Al3GaS4F4 (P3m1)

This crystal was modelled from GaSF (P3m1) by replacing 75% of the Ga by Al in an ordered pattern.

How was it computed?
The geometry is from HSE06+D3 (VASP, 520 eV cutoff) under symmetry constraints. Values from r2SCAN+D3(BJ) (our DFT code) and the machine-learned potential PET-MAD-S 1.6+D3(BJ) follow a separate relaxation.

Computing times, on virtual CPUs of a shared AMD EPYC server
Method | k-points | One run
HSE06+D3 (VASP) | 3×2×2 | not given
r2SCAN+D3(BJ) (our DFT code) | 5×4×4 | 51 s on 1 CPU
PET-MAD-S 1.6+D3(BJ) | n/a | under 1 s on 1 CPU
One run is the wall time to compute the 12-atom cell from scratch, at fixed geometry with those k-points, plus any analysis of its bands, orbitals and charges, which differs between methods. Semilocal runs correct the energies, forces and stresses of HSE06+D3 (VASP) for a coarse k-mesh, and a single run's time leaves them out.

The formation energy's elemental references include the S8 molecule. HSE06+D3 (VASP): In tests on layered crystals, this functional mostly had a layer's own lattice within 1%, but put the layers 2 to 3% too far apart. The HSE06+D3 k-mesh is coarse, which can put its gap about 0.05 eV off.

Where are the atoms?
data_Al3GaS4F4
_symmetry_space_group_name_H-M 'P3m1'
_symmetry_Int_Tables_number 156
_cell_length_a 7.246
_cell_length_b 7.246
_cell_length_c 5.175
_cell_angle_alpha 90
_cell_angle_beta 90
_cell_angle_gamma 120
loop_
_atom_site_label
_atom_site_fract_x
_atom_site_fract_y
_atom_site_fract_z
F1 0.0006 0.5003 0.675
F2 0 0 0.667
S1 0.1689 0.3379 0.1751
S2 0.6667 0.3333 0.1686
Al1 0.0001 0.5001 0.9941
Ga1 0 0 0.0076

What does the calculation predict?
Property | HSE06+D3 | r2SCAN+D3(BJ) | PET-MAD-S 1.6+D3(BJ)
Band gap (eV) | 4.98 | 4.09 | n/a
Formation energy (eV/atom) | n/a | −2.103 | −2.117
Volume per atom (Å³) | 19.61 | 18.98 | 18.83
Bulk modulus (GPa) | n/a | n/a | 38
Harmonic-mean electron mass (m_e) | n/a | 0.370 | n/a

In HSE06+D3 the gap is indirect.

What is known of its stability?
At 0 K, HSE06+D3 finds no imaginary vibration at the zone centre.